Crystal record: Hf4Ta2In5 (C2/c)

Hf4Ta2In5 was derived from Ta6In5 (P63/mmc; itself made from Ta6Ga5 by substitution) by replacing 66.7% of the Ta by Hf in an ordered pattern.

The DFT code relaxed the cell in PBE, with the DFT code's soft PAW datasets, plane waves to 420 eV, Gaussian smearing of 0.1 eV. That geometry also served for r2SCAN. A copy was also relaxed with the machine-learned potential SevenNet-0.

Computing times, on virtual CPUs of a shared Intel Xeon (Granite Rapids) server
Method | k-points | One run
PBE | 4×4×6 | 2.7 min on 6 CPUs
r2SCAN | 4×4×6 | 6.8 min on 2 CPUs
SevenNet-0 | n/a | under 1 s on 1 CPU
One run is the wall time to compute the 22-atom cell from scratch, at fixed geometry with those k-points, plus any analysis of its bands, orbitals and charges, which differs between methods.

The density of states is a broadened average over interpolated bands, and can be 20% or more from the value at the Fermi level itself.

The crystal is monoclinic, C2/c (No. 15), with a = 9.670 Å, b = 16.924 Å, c = 5.857 Å, β = 90.4°. Its sites are In 4a (0, 0, 0), 4e (0, 0.3330, 1/4), 4e (0, 0.1977, 3/4), 8f (0.313, 0.1037, 0.251); Ta 4b (0, 1/2, 0), 4d (1/4, 3/4, 0); Hf 4c (1/4, 1/4, 0), 4e (0, 0.1561, 1/4), 8f (0.258, 0.4261, 0.254).

Method | Formation energy (eV/atom) | Volume per atom (Å³) | Bulk modulus (GPa) | Density of states within 0.4 eV of E_F (states/eV per atom)
PBE | −0.041 | 21.78 | n/a | 0.83
SevenNet-0 | −0.047 | 21.96 | 116 | n/a
r2SCAN | n/a | n/a | n/a | 0.76

It has no band gap in PBE, and the states at the Fermi level are mainly Hf d and Ta d.

At 0 K, SevenNet-0 finds no imaginary vibration in a supercell of 44 atoms. Its PBE energy of mixing from Ta6In5 and Hf6In5 in the P63/mmc structure is −28 meV/atom.